Computed properties of BaAg2SnS3Se (P1)

The starting structure is a calculated one from the Open Quantum Materials Database.

Our DFT code relaxed the cell in HSE06, with our DFT code's soft PAW datasets, plane waves to 420 eV, Gaussian smearing of 0.02 eV, and energies, forces and stresses corrected to twice the k-points along each axis by r2SCAN's change. That geometry also served for G0W0@r2SCAN (VASP).

Computing times, on virtual CPUs of a shared Intel Xeon server
Method | k-points | One run
HSE06 (our DFT code) | 3×3×3 | 4.4 min on 1 CPU
r2SCAN (our DFT code) | 5×5×5 | 2.3 min on 4 CPUs
mBJ (VASP) | 5×5×5 | not given
PBEsol0 (VASP) | 3×3×3 | not given
G0W0@r2SCAN (VASP) | 3×3×3 | not given
evGW@r2SCAN (VASP) | 2×2×2 | not given
One run is the wall time to compute the 8-atom cell from scratch, at fixed geometry with those k-points, plus any analysis of its bands, orbitals and charges, which differs between methods. Semilocal runs correct the energies, forces and stresses of HSE06 (our DFT code) for a coarse k-mesh, and a single run's time leaves them out.

The G0W0@r2SCAN k-mesh misses a band edge, which was reached by a step of 0.31 eV along the r2SCAN bands. The formation energy's elemental references include the S8 molecule. The HSE06 k-mesh is coarse, which can put its gap about 0.05 eV off.

data_BaAg2SnS3Se
_symmetry_space_group_name_H-M 'P1'
_symmetry_Int_Tables_number 1
_cell_length_a 6.494
_cell_length_b 6.529
_cell_length_c 6.563
_cell_angle_alpha 111.49
_cell_angle_beta 115.92
_cell_angle_gamma 100.84
loop_
_atom_site_label
_atom_site_fract_x
_atom_site_fract_y
_atom_site_fract_z
S1 0.3383 0.4599 0.5134
S2 0.9279 0.8312 0.4763
S3 0.2739 0.7946 0.1074
Se1 0.6777 0.1818 0.8963
Ag1 0.0055 0.0058 0.9958
Ag2 0.6077 0.6396 0.9981
Sn1 0.2971 0.8088 0.4883
Ba1 0.8106 0.3222 0.5062

At 0 K, HSE06 finds no imaginary vibration at the zone centre.

Band gap (eV): HSE06 gives 1.32, G0W0@r2SCAN gives 1.46
Formation energy (eV/atom): HSE06 gives −0.887
Volume per atom (Å³): HSE06 gives 26.47

In HSE06 the gap is indirect. evGW@r2SCAN tends to overestimate gaps. The self-consistent evGW@r2SCAN in the program VASP gives a band gap of 1.72 eV. SOGGA typically makes a semiconductor's gap 1.2 eV too narrow. SOGGA in the program VASP disagrees on the band gap, giving 0.17 eV. PBEsol in our DFT code disagrees on the band gap, giving 0.18 eV.